Relaxed structures from a DFT study of interstitial Si in CaF2 (Fm-3m)

They can include metastable forms and reference structures, such as a clean host or a free molecule. Learned potentials proposed many of the starting structures, and made any amorphous part.

A periodic cell (Ca20F40Si), relaxed in HSE06:
61
Lattice="-2.7192 5.4383 8.1575 8.1575 5.4383 2.7192 -8.1575 5.4383 -2.7192" pbc="T T T"
F -4.083 6.79 -1.361
F -4.057 4.102 -1.345
F -6.674 6.908 -1.199
Ca -2.711 2.829 0.018
Ca 0.021 5.371 0.024
Ca -2.828 8.072 0.003
Ca 0.018 9.734 0.009
Si 0.025 1.532 0.055
Ca -5.427 5.431 0.053
F -4.087 4.105 1.375
F 4.098 4.101 1.383
F -1.401 4.178 1.433
F 1.432 4.178 1.448
F -6.781 6.833 1.406
F -4.091 6.789 1.375
F -1.345 6.811 1.358
F 1.353 6.811 1.381
F 4.087 6.788 1.401
F -4.095 9.518 1.362
F -1.488 9.362 1.499
F 1.498 9.363 1.526
Ca -5.412 8.175 2.743
Ca -2.729 10.866 2.736
Ca 0.029 2.846 2.773
Ca -2.711 5.475 2.752
Ca 2.757 5.476 2.752
Ca 0.005 8.072 2.866
F -9.341 9.364 3.974
F -1.344 4.103 4.102
F 1.387 4.111 4.135
F -4.051 6.825 4.058
F -1.358 6.785 4.101
F 1.389 6.795 4.127
F 4.087 6.827 4.094
F -6.735 9.519 4.119
F -4.054 9.54 4.075
F -1.334 9.536 4.105
F 1.362 9.522 4.135
F -4.05 12.226 4.067
F -1.316 12.229 4.09
F 6.701 6.909 4.235
Ca -2.686 13.511 5.331
Ca -5.428 10.911 5.447
Ca 0.031 10.912 5.443
Ca 0.062 5.441 5.469
Ca 2.746 8.174 5.455
Ca -2.705 8.257 5.46
F -4.236 6.932 6.646
F -1.149 6.931 6.67
F 1.434 6.83 6.824
F 1.411 9.545 6.81
F 4.119 9.517 6.774
F -4.104 9.629 6.763
F -1.277 9.63 6.775
F 1.407 12.231 6.813
F -4.047 12.254 6.817
F -1.343 12.255 6.835
Ca 2.744 10.876 8.139
Ca 0.04 8.275 8.161
Ca 0.145 13.512 8.19
F 3.974 9.362 9.378

A periodic cell (Ca20F40Si, charge -1, net moment 1 μB), relaxed in HSE06:
61
Lattice="-2.7192 5.4383 8.1575 8.1575 5.4383 2.7192 -8.1575 5.4383 -2.7192" pbc="T T T"
F -4.078 4.05 -1.3
F -6.398 7.354 -1.028
Ca -5.438 5.43 0.01
Ca -2.849 8.057 0.028
Ca -0.36 10.29 -0.033
Ca -2.654 2.595 0.052
Ca -0.034 5.436 0.099
Si 0.469 1.843 0.379
F -4.145 4.089 1.344
F 4.015 4.097 1.349
F 1.309 6.972 1.348
F -1.448 6.67 1.369
F -4.167 6.775 1.368
F -4.186 9.438 1.406
F 1.297 9.624 1.392
F -1.512 4.019 1.508
F -6.852 6.844 1.451
F -1.439 9.17 1.529
F 1.254 4.399 1.612
Ca -2.788 10.807 2.649
Ca -2.818 5.416 2.736
Ca 2.824 5.498 2.761
Ca -5.486 8.155 2.807
Ca 0.019 2.953 2.935
Ca -0.026 8.094 2.902
F 5.744 5.702 3.077
F -1.394 12.297 3.857
F -1.509 6.727 4.032
F -4.169 6.775 4.041
F 1.409 6.761 4.048
F -4.059 9.461 4.121
F -9.59 9.6 4.069
F -1.396 9.649 4.084
F 1.351 9.56 4.06
F -4.025 12.146 4.118
F -1.37 4.145 4.201
F 4.015 6.919 4.23
F -6.835 9.552 4.168
F 1.356 4.169 4.275
Ca 2.664 8.19 5.449
Ca -0.005 10.929 5.429
Ca -2.732 13.525 5.351
Ca 0.007 5.582 5.528
Ca -2.531 8.235 5.521
Ca -5.37 10.798 5.512
F -0.249 7.885 5.741
F -3.805 6.667 6.599
F -1.348 12.391 6.717
F 4.096 9.465 6.77
F 1.502 9.69 6.765
F -4.036 12.134 6.842
F -6.717 12.167 6.793
F 1.562 6.736 6.899
F -4.066 9.42 6.858
F -1.298 9.844 6.914
F 1.31 12.295 6.864
Ca 0.243 8.291 7.956
Ca 2.74 10.938 8.206
Ca -0.037 13.661 8.178
F 3.898 9.234 9.355
F 1.348 12.301 9.501

A periodic cell (Ca20F40Si, charge -2), relaxed in HSE06:
61
Lattice="-2.7192 5.4383 8.1575 8.1575 5.4383 2.7192 -8.1575 5.4383 -2.7192" pbc="T T T"
F -4.108 4.079 -1.311
Ca -5.587 5.53 -0.147
Ca -2.838 8.041 0.015
Ca -0.28 10.32 0.003
Ca -2.695 2.625 0.069
Ca -0.079 5.275 0.137
Si 0.632 1.844 0.514
F 1.348 6.916 1.248
F -4.239 4.125 1.311
F -4.189 6.783 1.317
F -1.461 6.634 1.359
F -6.855 6.839 1.447
F 1.278 9.421 1.402
F -4.165 9.461 1.366
F -1.648 3.955 1.545
F -1.47 9.151 1.504
F 1.986 2.327 1.848
F 0.945 4.647 1.942
Ca -2.864 5.418 2.726
Ca -2.767 10.806 2.654
Ca 2.785 5.496 2.76
Ca -0.043 8.046 2.84
Ca -5.47 8.15 2.786
Ca -0.003 2.947 2.972
F 5.862 5.836 3.162
F -1.415 12.281 3.876
F -4.196 6.744 4.005
F -1.534 6.733 4.034
F 1.379 6.768 4.022
F 1.292 9.569 4.013
F -4.048 9.434 4.104
F -9.574 9.566 4.058
F -1.409 9.618 4.09
F -4.006 12.126 4.119
F -1.412 4.162 4.222
F 3.973 6.903 4.214
F -6.813 9.533 4.194
F 1.363 4.151 4.38
Ca 2.628 8.222 5.381
Ca -0.007 10.927 5.401
Ca -2.744 13.522 5.371
Ca -0.011 5.567 5.549
Ca -5.362 10.784 5.476
Ca -2.48 8.22 5.618
F -0.239 7.876 5.749
F -3.667 6.52 6.535
F -1.281 12.421 6.624
F 1.521 9.697 6.727
F -6.67 12.185 6.722
F 1.617 6.719 6.823
F -4.117 9.382 6.819
F 4.077 9.435 6.769
F -1.245 9.894 6.93
F -3.995 12.086 6.852
F 1.339 12.278 6.863
Ca 0.306 8.243 7.934
Ca 2.765 10.928 8.198
Ca -0.024 13.631 8.155
F 3.887 9.222 9.393
F 1.283 9.601 9.475
F 1.395 12.301 9.511

A periodic cell (Ca20F40Si, charge -3, net moment 1 μB), relaxed in HSE06:
61
Lattice="-2.7192 5.4383 8.1575 8.1575 5.4383 2.7192 -8.1575 5.4383 -2.7192" pbc="T T T"
F -4.111 4.064 -1.311
Ca -5.594 5.577 -0.16
F -5.703 8.377 -0.247
Ca -2.733 2.526 -0.026
Ca -2.87 8.059 0.013
Ca -0.244 10.383 0.024
Ca -0.167 5.168 0.196
Si 0.653 1.912 0.454
F 1.137 6.939 0.939
F -4.271 4.093 1.307
F -1.551 6.588 1.344
F -4.153 6.719 1.309
F 3.888 6.785 1.427
F 1.31 9.431 1.383
F -1.704 3.81 1.516
F -6.831 6.772 1.487
F -1.412 9.116 1.455
F -4.058 9.441 1.479
F 0.594 4.957 2.245
Ca -2.827 5.322 2.704
Ca -0.038 7.936 2.739
Ca -2.744 10.797 2.685
Ca 2.74 5.246 2.824
Ca -5.425 8.096 2.768
Ca 0.135 2.92 2.973
F 5.904 5.81 3.227
F -1.372 12.249 3.77
F -4.139 6.653 3.92
F 1.408 6.775 3.983
F 1.265 9.528 3.951
F -1.419 9.551 4.046
F -1.514 6.694 4.059
F -9.586 9.625 4.057
F -1.398 4.106 4.205
F 3.959 6.823 4.241
F -4.057 9.38 4.154
F -6.814 9.55 4.242
F -3.959 12.067 4.161
F 1.392 4.173 4.508
Ca 2.604 8.208 5.314
Ca -0.026 10.86 5.332
Ca -2.716 13.51 5.357
Ca -5.35 10.768 5.485
Ca -0.023 5.589 5.557
Ca -2.503 8.214 5.654
F -0.227 7.907 5.782
F -1.063 12.552 6.39
F -4.108 6.807 6.474
F 1.477 9.688 6.674
F -6.672 12.184 6.705
F 1.651 6.729 6.814
F 4.053 9.37 6.751
F -1.384 10.004 6.833
F -4.156 9.438 6.855
F -3.952 12.115 6.853
F 1.427 12.294 6.907
Ca 0.351 8.222 7.99
Ca 2.748 10.913 8.106
Ca -0.022 13.621 8.133
F 3.976 9.28 9.392
F 1.437 9.633 9.392

A periodic cell (Ca20F40Si, charge -4), relaxed in HSE06:
61
Lattice="-2.7192 5.4383 8.1575 8.1575 5.4383 2.7192 -8.1575 5.4383 -2.7192" pbc="T T T"
F -6.781 6.804 -1.441
F -3.988 4.068 -1.326
Ca -5.374 5.347 -0.117
Ca -2.728 2.716 -0.013
Ca -2.716 8.157 -0.003
Ca -0.07 5.339 0.115
F -6.549 6.534 1.096
F -4.109 4.062 1.347
F -1.47 4.062 1.284
F 1.374 4.075 1.278
F -4.025 6.809 1.255
F -4.019 9.504 1.254
F -1.365 6.813 1.382
F 4.168 6.803 1.402
F -1.362 9.5 1.381
F 1.335 6.798 1.453
F 1.335 9.514 1.462
Ca -2.836 5.531 2.646
Ca 2.78 5.527 2.605
Ca -2.838 10.78 2.649
Si -8.173 8.147 2.719
Ca -5.581 8.158 2.712
Ca 8.089 5.536 2.836
Ca 0.03 8.155 2.776
Ca -0.015 2.719 2.853
F -1.603 4.338 3.791
F 1.622 4.321 3.816
F -1.628 11.979 3.809
F 6.69 6.81 4.013
F -1.341 9.454 4.048
F -3.976 6.797 4.095
F 4.051 6.813 4.069
F -1.337 6.861 4.052
F 1.393 6.855 4.098
F 1.388 9.448 4.103
F -3.986 9.509 4.094
F -4.165 12.236 4.055
F -6.509 9.794 4.286
F -9.746 9.781 4.379
Ca 0.003 5.344 5.441
Ca -2.666 8.156 5.404
Ca 0 10.973 5.435
Ca -2.609 13.589 5.44
Ca 2.666 8.157 5.468
Ca -5.325 10.968 5.499
F -4.06 6.811 6.796
F -1.394 6.864 6.784
F 1.342 6.876 6.833
F -4.058 9.5 6.792
F -1.391 9.451 6.782
F 1.346 9.463 6.833
F 4.004 9.511 6.774
F -6.794 12.25 6.772
F -4.132 12.245 6.892
F 1.665 11.994 7.026
F -1.604 11.97 7.083
Ca -0.007 13.595 8.039
Ca -0.034 8.16 8.107
Ca 2.835 10.782 8.217
F 1.365 9.5 9.49
F 4.033 9.505 9.609

A periodic cell (Ca20F40Si, charge +4), relaxed in HSE06:
61
Lattice="-2.7192 5.4383 8.1575 8.1575 5.4383 2.7192 -8.1575 5.4383 -2.7192" pbc="T T T"
F -4.064 4.395 -1.354
F -4.356 7.033 -1.416
F -7.201 6.549 -1.101
Ca -3.138 8.365 -0.119
Ca -2.788 3.184 0.051
Ca -5.466 5.58 0.075
Si 0.007 1.355 0.276
F -0.543 10.704 0.357
F 0.511 3.023 0.465
F -1.293 1.794 1.314
F 3.647 4.362 1.344
F -3.929 9.873 1.328
F -4.061 4.397 1.405
F -1.346 4.575 1.412
F -4.113 7.028 1.374
F -6.79 7.125 1.367
F 1.036 6.582 1.459
F -1.513 8.034 1.543
F 1.49 9.2 1.499
Ca -5.388 8.42 2.695
Ca -2.716 5.835 2.76
Ca 2.841 5.863 2.828
Ca -2.778 11.197 2.778
Ca -0.008 3.072 2.9
Ca 0.114 8.293 3.096
F 1.461 4.372 3.923
F -1.34 9.845 3.897
F -9.424 9.505 4.01
F -6.705 9.757 4.047
F -4.085 9.859 4.02
F -1.356 12.543 4.038
F -1.315 4.421 4.065
F 4.202 7.17 4.139
F 1.496 7.017 4.218
F -4.079 7.113 4.197
F 1.38 9.786 4.191
F -4.092 12.525 4.178
F -1.308 7.057 4.362
Ca -2.742 8.565 5.246
Ca -2.696 13.934 5.192
Ca 0.044 11.192 5.412
Ca 0.071 5.582 5.486
Ca 2.788 8.463 5.496
Ca -5.46 11.166 5.456
F -1.25 9.667 6.608
F -4.115 9.684 6.687
F 1.333 7.027 6.777
F 1.446 9.786 6.828
F 4.148 9.878 6.751
F 1.407 12.45 6.777
F -1.471 12.443 6.911
F -3.688 7.154 7.123
F -4.167 12.339 7.196
F -1.422 6.605 7.402
Ca 0.127 8.417 7.955
Ca -2.684 10.809 7.992
Ca 2.738 11.081 8.144
Ca 0.309 13.829 8.123
Ca -2.741 14.004 8.148
F 3.822 9.396 9.358
F 1.548 12.515 9.556

A periodic cell (Ca20F40Si, charge +4), relaxed in DD-RSH-CAM:
61
Lattice="-2.7192 5.4383 8.1575 8.1575 5.4383 2.7192 -8.1575 5.4383 -2.7192" pbc="T T T"
F -4.059 4.056 -1.328
F -6.788 5.044 -1.32
Si -6.807 6.682 -1.295
F -5.153 6.723 -1.267
Ca -2.651 2.676 -0.124
Ca -2.739 8.087 0.143
Ca -5.164 4.973 0.32
F -6.846 6.646 0.373
F 1.961 5.14 0.715
F -0.316 1.224 1.399
F -1.281 4.006 1.378
F 4.195 3.962 1.433
F -4.134 6.645 1.358
F 1.344 7.676 1.38
F -4.099 9.442 1.383
F -1.379 9.47 1.356
F 1.309 2.87 1.478
F -3.876 3.806 1.514
F -1.372 6.714 1.518
Ca 2.9 5.481 2.687
Ca -5.393 8.167 2.712
Ca -2.743 5.412 2.836
Ca -2.785 10.729 2.768
Ca -0.098 8.029 2.921
Ca -0.326 2.961 3.037
F 4.434 6.663 3.972
F -1.445 9.457 4.048
F -1.413 12.198 3.998
F 1.313 3.976 4.075
F 1.482 6.67 4.111
F -4.117 6.769 4.071
F -9.485 9.449 4.123
F -4.121 9.45 4.072
F 1.346 9.424 4.085
F -6.763 9.459 4.071
F -4.134 12.104 4.062
F -1.511 4.171 4.294
F -1.331 6.764 4.423
Ca -2.838 8.154 5.396
Ca -5.457 10.752 5.384
Ca -0.163 10.76 5.395
Ca -2.856 13.447 5.407
Ca 0.119 5.368 5.506
Ca 2.745 8.037 5.498
F 1.257 12.231 6.36
F 1.453 9.639 6.648
F -1.401 9.322 6.653
F -1.525 12.138 6.689
F -3.97 6.652 6.823
F 4.056 9.435 6.799
F -4.088 9.462 6.768
F 1.274 6.851 6.921
F -4.408 12.11 6.868
F -1.346 6.719 7.93
Ca -2.956 15.865 7.894
Ca 0.17 8.621 8.011
Ca 0.062 13.387 7.956
Ca 2.756 10.826 8.083
Ca -2.814 10.893 8.103
F 3.952 9.261 9.398
F 1.486 12.227 9.36

A periodic cell (Ca20F40Si, charge +3, net moment 1 μB), relaxed in DD-RSH-CAM:
61
Lattice="-2.7192 5.4383 8.1575 8.1575 5.4383 2.7192 -8.1575 5.4383 -2.7192" pbc="T T T"
F -6.689 4.915 -1.603
Si -6.717 6.595 -1.49
F -5.018 6.69 -1.533
F -4.117 4.119 -1.255
Ca -2.705 2.74 -0.071
Ca -2.756 8.093 0.115
Ca -5.325 5.173 0.396
F 1.98 5.113 0.67
F -0.271 1.145 1.279
F 1.359 2.809 1.346
F -4.045 6.686 1.334
F -1.377 9.45 1.321
F -1.239 3.909 1.413
F 4.183 3.989 1.413
F -4.113 9.438 1.385
F -3.95 3.917 1.479
F -1.319 6.684 1.489
F -6.86 6.762 1.495
F 1.432 7.504 1.54
Ca 2.837 5.526 2.677
Ca -5.473 8.103 2.707
Ca -2.681 5.363 2.808
Ca -2.837 10.708 2.774
Ca -0.119 8.027 2.922
Ca -0.135 2.774 3.063
F 1.357 4.083 4.009
F 4.369 6.72 4.047
F -4.08 6.756 4.027
F -9.56 9.428 4.048
F 1.302 9.391 4.047
F -1.465 9.463 4.041
F -1.491 12.169 3.957
F 1.441 6.697 4.137
F -4.183 9.444 4.086
F -6.829 9.477 4.072
F -4.171 12.101 4.083
F -1.409 4.081 4.206
F -1.362 6.744 4.401
Ca -2.855 8.168 5.379
Ca -5.524 10.771 5.405
Ca -0.098 10.861 5.388
Ca -2.834 13.45 5.371
Ca 0.102 5.365 5.46
Ca 2.765 8.043 5.451
F -1.405 9.351 6.624
F 1.498 9.648 6.588
F -1.517 12.172 6.707
F -4.003 6.675 6.785
F 1.281 6.875 6.847
F 4.093 9.445 6.785
F -4.118 9.458 6.771
F 1.318 12.215 6.787
F -4.402 12.098 6.868
F -1.331 6.696 7.744
Ca -3.015 15.871 7.821
Ca 0.203 8.653 7.946
Ca -2.802 10.848 8.088
Ca 2.717 10.899 8.065
Ca 0.031 13.478 8.083
F 3.916 9.244 9.351
F 1.479 12.261 9.482

A periodic cell (Ca20F40Si, charge +2), relaxed in DD-RSH-CAM:
61
Lattice="-2.7192 5.4383 8.1575 8.1575 5.4383 2.7192 -8.1575 5.4383 -2.7192" pbc="T T T"
F -6.583 6.913 -1.585
F -3.984 4.089 -1.222
Ca -2.665 2.683 0.04
Ca -0.203 10.672 0.011
Ca -0.091 5.544 0.051
Ca -2.77 8.176 0.075
Ca -5.465 5.236 0.2
F -6.852 6.747 1.227
F -4.118 6.74 1.267
F -1.388 4.079 1.355
F 1.269 4.234 1.417
F -1.405 6.812 1.447
F 1.363 6.873 1.437
F -4.128 9.519 1.389
F -1.456 9.46 1.401
F -4.079 4.022 1.453
F 4.088 4.221 1.452
F 1.215 9.54 1.502
Ca -0.075 2.738 2.713
Ca -2.741 5.415 2.74
Ca -5.442 8.126 2.668
Ca -2.741 10.852 2.741
Ca 2.726 5.544 2.812
Ca -0.041 8.126 2.816
F -1.403 4.021 4.027
F 1.34 4.006 4.016
F -4.079 6.81 4.035
F -9.655 9.528 3.982
F -6.704 9.538 3.985
F 6.897 6.737 4.083
F 4.124 6.813 4.124
F -4.029 9.46 4.082
F -1.356 9.517 4.095
F -4.222 12.177 4.117
F -1.448 12.248 4.078
F -1.366 6.739 4.215
F 1.336 9.446 4.188
F 1.369 6.748 4.256
Ca -0.019 5.236 5.279
Ca -2.715 8.175 5.407
Ca -0.051 10.979 5.392
Ca -2.816 13.56 5.44
Ca 2.752 8.177 5.487
Ca -5.28 10.674 5.47
Si -8.181 11.534 5.46
F -7.05 12.311 6.597
F -3.952 6.746 6.787
F -4.014 9.444 6.825
F 4.063 9.518 6.844
F -1.414 9.659 6.753
F 1.404 9.658 6.79
F -1.434 12.303 6.844
F 1.313 12.305 6.765
F -4.25 12.187 6.851
F -1.15 6.873 7.039
F 1.099 6.887 7.067
Ca 2.764 10.979 8.149
Ca -0.026 8.866 8.184
Ca -0.022 13.684 8.18
F 3.97 9.443 9.533
F 1.391 12.301 9.514

A periodic cell (Ca20F40Si), relaxed in DD-RSH-CAM:
61
Lattice="-2.7192 5.4383 8.1575 8.1575 5.4383 2.7192 -8.1575 5.4383 -2.7192" pbc="T T T"
F -4.085 6.787 -1.362
F -4.059 4.1 -1.344
F -6.683 6.926 -1.197
Ca -2.714 2.833 0.013
Ca -5.434 5.431 0.048
Ca 0.021 5.368 0.025
Ca -2.841 8.067 0.001
Ca 0.017 9.704 0.007
Si 0.026 1.527 0.073
F -4.091 4.106 1.369
F 4.099 4.097 1.38
F -1.404 4.184 1.435
F -6.781 6.833 1.411
F -4.095 6.787 1.368
F -1.347 6.814 1.353
F 1.347 6.814 1.381
F 4.077 6.784 1.4
F -4.096 9.517 1.361
F 1.432 4.184 1.453
F -1.483 9.35 1.491
F 1.489 9.351 1.52
Ca -2.711 5.474 2.749
Ca -5.411 8.175 2.745
Ca -2.723 10.865 2.732
Ca 0.029 2.857 2.784
Ca 2.755 5.476 2.752
Ca 0.003 8.066 2.878
F -4.051 6.821 4.049
F -9.345 9.352 3.981
F -1.343 4.102 4.106
F 1.384 4.113 4.141
F -1.357 6.781 4.096
F 1.387 6.794 4.129
F 4.087 6.825 4.094
F -6.734 9.519 4.121
F -4.049 9.54 4.072
F -1.336 9.532 4.105
F 1.362 9.522 4.135
F -4.043 12.224 4.064
F -1.315 12.227 4.094
F 6.707 6.926 4.238
Ca -2.686 13.507 5.32
Ca -5.425 10.909 5.447
Ca 0.031 10.911 5.445
Ca 0.059 5.445 5.476
Ca 2.748 8.174 5.454
Ca -2.706 8.257 5.463
F -4.252 6.952 6.635
F -1.132 6.952 6.664
F 1.446 6.829 6.824
F 1.416 9.547 6.812
F 4.12 9.515 6.772
F -4.104 9.638 6.762
F -1.274 9.639 6.776
F 1.409 12.229 6.816
F -4.045 12.258 6.817
F -1.344 12.259 6.839
Ca 2.749 10.879 8.143
Ca 0.045 8.281 8.156
Ca 0.156 13.507 8.19
F 3.98 9.35 9.382

A periodic cell (Ca20F40Si, charge -1, net moment 1 μB), relaxed in DD-RSH-CAM:
61
Lattice="-2.7192 5.4383 8.1575 8.1575 5.4383 2.7192 -8.1575 5.4383 -2.7192" pbc="T T T"
F -4.079 4.05 -1.305
F -6.365 7.411 -1.002
Ca -2.664 2.594 0.043
Ca -5.44 5.43 0.002
Ca -2.849 8.051 0.027
Ca -0.367 10.304 -0.044
Ca -0.036 5.423 0.102
Si 0.541 1.831 0.445
F -4.157 4.097 1.347
F 1.297 6.976 1.33
F -1.46 6.661 1.35
F -4.169 6.773 1.354
F -4.175 9.443 1.397
F 1.296 9.607 1.383
F -1.529 4.011 1.519
F -6.853 6.852 1.453
F -1.44 9.164 1.505
F 1.204 4.431 1.668
Ca -2.817 5.421 2.735
Ca -2.787 10.802 2.657
Ca 2.815 5.497 2.77
Ca -5.478 8.155 2.801
Ca -0.029 8.101 2.887
Ca 0.015 2.975 2.972
F 5.779 5.742 3.124
F -1.392 12.303 3.891
F -4.184 6.748 4.012
F -1.511 6.745 4.015
F 1.393 6.771 4.041
F -4.059 9.449 4.123
F -9.596 9.58 4.074
F -1.394 9.64 4.089
F 1.343 9.56 4.056
F -4.015 12.136 4.117
F -1.379 4.16 4.219
F 4.002 6.905 4.217
F -6.832 9.55 4.173
F 1.365 4.17 4.299
Ca 2.676 8.189 5.423
Ca -0.007 10.934 5.426
Ca -2.741 13.527 5.358
Ca 0.018 5.577 5.521
Ca -2.527 8.232 5.531
Ca -5.37 10.797 5.501
F -0.279 7.845 5.766
F -3.843 6.668 6.585
F 1.507 9.679 6.74
F -1.337 12.393 6.703
F 4.093 9.451 6.77
F -4.033 12.137 6.836
F -6.713 12.167 6.776
F 1.587 6.748 6.877
F -4.058 9.427 6.858
F -1.276 9.841 6.924
F 1.313 12.292 6.861
Ca 0.27 8.275 7.934
Ca 2.731 10.941 8.183
Ca -0.03 13.652 8.175
F 3.886 9.241 9.363
F 1.291 9.543 9.492
F 1.345 12.286 9.509

A periodic cell (Ca20F40Si, charge -2), relaxed in DD-RSH-CAM:
61
Lattice="-2.7192 5.4383 8.1575 8.1575 5.4383 2.7192 -8.1575 5.4383 -2.7192" pbc="T T T"
F -4.116 4.084 -1.315
Ca -5.586 5.52 -0.142
Ca -2.835 8.033 0.018
Ca -0.29 10.329 -0.005
Ca -2.709 2.633 0.07
Ca -0.086 5.263 0.146
Si 0.663 1.839 0.562
F 1.354 6.9 1.243
F -4.24 4.126 1.32
F -4.185 6.783 1.306
F -1.464 6.634 1.358
F 1.269 9.393 1.395
F -4.161 9.465 1.365
F -1.656 3.975 1.542
F -6.851 6.847 1.456
F -1.47 9.153 1.485
F 1.987 2.331 1.843
F 0.943 4.647 1.958
Ca -2.858 5.42 2.731
Ca -2.764 10.801 2.66
Ca 2.78 5.5 2.76
Ca -5.469 8.147 2.788
Ca -0.043 8.054 2.828
Ca 0.001 2.958 2.995
F 5.88 5.861 3.192
F -1.411 12.289 3.891
F -4.215 6.719 3.974
F -1.533 6.746 4.028
F 1.371 6.776 4.021
F 1.291 9.567 4.017
F -4.054 9.431 4.101
F -9.59 9.559 4.06
F -1.406 9.611 4.087
F -3.992 12.114 4.125
F -1.409 4.164 4.223
F 3.962 6.898 4.21
F -6.815 9.536 4.198
F 1.363 4.15 4.389
Ca 2.63 8.224 5.373
Ca -0.008 10.935 5.397
Ca -2.738 13.516 5.373
Ca -0.003 5.567 5.547
Ca -5.362 10.787 5.474
Ca -2.476 8.224 5.629
F -0.253 7.849 5.772
F -3.691 6.515 6.512
F -1.257 12.437 6.609
F 1.515 9.686 6.722
F -6.659 12.194 6.719
F 1.631 6.73 6.818
F -4.128 9.386 6.819
F 4.08 9.425 6.769
F -3.991 12.082 6.849
F -1.265 9.905 6.899
F 1.343 12.28 6.867
Ca 0.323 8.243 7.927
Ca 2.759 10.928 8.181
Ca -0.028 13.629 8.154
F 3.89 9.222 9.401
F 1.287 9.605 9.466
F 1.398 12.297 9.517

A periodic cell (Ca20F40Si, charge -3, net moment 1 μB), relaxed in DD-RSH-CAM:
61
Lattice="-2.7192 5.4383 8.1575 8.1575 5.4383 2.7192 -8.1575 5.4383 -2.7192" pbc="T T T"
F -4.111 4.04 -1.305
F -5.663 8.382 -0.163
Ca -5.552 5.548 -0.127
Ca -2.776 2.55 -0.048
Ca -2.854 8.033 0.009
Ca -0.194 10.309 0.085
Ca -0.188 5.212 0.188
Si 0.688 1.9 0.376
F 0.991 7.036 0.843
F -4.272 4.075 1.301
F -4.135 6.697 1.292
F -1.562 6.567 1.397
F -1.416 9.087 1.437
F 1.352 9.431 1.439
F -1.681 3.804 1.497
F -6.811 6.753 1.489
F 3.769 6.752 1.49
F -4.018 9.431 1.495
F 0.678 4.954 2.184
Ca -2.817 5.279 2.714
Ca -0.064 7.916 2.747
Ca -2.732 10.793 2.691
Ca -5.411 8.072 2.757
Ca 2.764 5.205 2.88
Ca 0.19 2.931 2.959
F 6.013 5.898 3.29
F -1.329 12.245 3.747
F -4.171 6.559 3.873
F 1.391 6.763 3.976
F -1.404 9.519 3.999
F 1.272 9.524 3.956
F -1.528 6.684 4.1
F -9.576 9.583 4.068
F -1.378 4.094 4.191
F -4.07 9.336 4.162
F -3.884 11.991 4.229
F 3.951 6.79 4.276
F -6.847 9.585 4.253
F 1.386 4.171 4.521
Ca 2.57 8.212 5.294
Ca -0.038 10.849 5.304
Ca -2.699 13.512 5.376
Ca -5.355 10.758 5.473
Ca -0.029 5.592 5.573
Ca -2.525 8.255 5.656
F -0.195 7.938 5.781
F -4.363 7.064 6.374
F -1.004 12.562 6.353
F 4.047 9.299 6.74
F 1.455 9.699 6.687
F -1.54 10.067 6.688
F -6.682 12.159 6.702
F 1.696 6.745 6.801
F -4.188 9.535 6.895
F -4.01 12.204 6.888
F 1.445 12.317 6.94
Ca 0.416 8.185 7.987
Ca 2.745 10.9 8.104
Ca -0.021 13.608 8.135
F 4.016 9.376 9.382
F 1.474 9.585 9.4

A periodic cell (Ca20F40Si, charge -4), relaxed in DD-RSH-CAM:
61
Lattice="-2.7192 5.4383 8.1575 8.1575 5.4383 2.7192 -8.1575 5.4383 -2.7192" pbc="T T T"
F -6.786 6.863 -1.492
F -3.889 3.95 -1.258
F -4.059 6.805 -1.3
Ca -2.69 2.677 0.036
Ca -5.562 5.768 0.147
Ca -2.53 8.179 0.091
F 0.192 8.353 0.141
Ca 0.185 10.666 0.19
F -5.987 8.307 0.584
F -1.385 4.029 1.221
F 1.313 4.139 1.302
F -3.824 6.823 1.327
F -4.123 4.05 1.355
F -1.333 6.667 1.434
F 4.02 6.695 1.424
F 4.16 4.031 1.472
F 1.428 6.638 1.506
F -3.86 9.55 1.45
F -1.381 9.519 1.614
F 1.506 9.581 1.793
F -5.893 5.877 2.396
Ca -2.712 5.322 2.677
Ca 0.025 8.019 2.677
Ca -5.388 8.065 2.712
Ca -2.638 11.03 2.703
Ca -0.101 2.66 2.796
Ca 2.714 5.197 2.87
F -6.037 10.255 2.855
F 0.203 11.331 3.192
F -0.758 4.711 3.579
F 6.808 6.645 3.823
F 1.349 6.592 4.022
F -3.998 6.653 4.082
F 4.059 6.762 4.05
F -1.346 7.122 4.183
F -4.252 12.033 4.155
F 1.178 9.041 4.295
F -1.759 9.793 4.297
F -4.387 9.209 4.357
F -8.033 10.484 5.099
Ca 0.097 10.634 5.341
Ca -5.715 10.77 5.344
Ca 2.764 8.052 5.41
Ca -2.987 13.49 5.436
Ca -2.812 8.167 5.511
Ca -0.008 5.458 5.557
F 5.835 7.834 5.912
Si -0.228 13.302 5.911
F -1.633 6.597 6.724
F -4.279 6.942 6.681
F 1.271 7.063 6.787
F 4.02 9.469 6.834
F -4.167 12.212 6.796
F -1.304 9.37 6.868
F -3.986 9.608 6.864
F 1.332 9.607 7.019
Ca -2.68 10.965 8.145
Ca 2.706 10.915 8.169
Ca 0.012 8.193 8.277
Ca -0.139 13.702 8.581
F 4.064 9.676 9.49
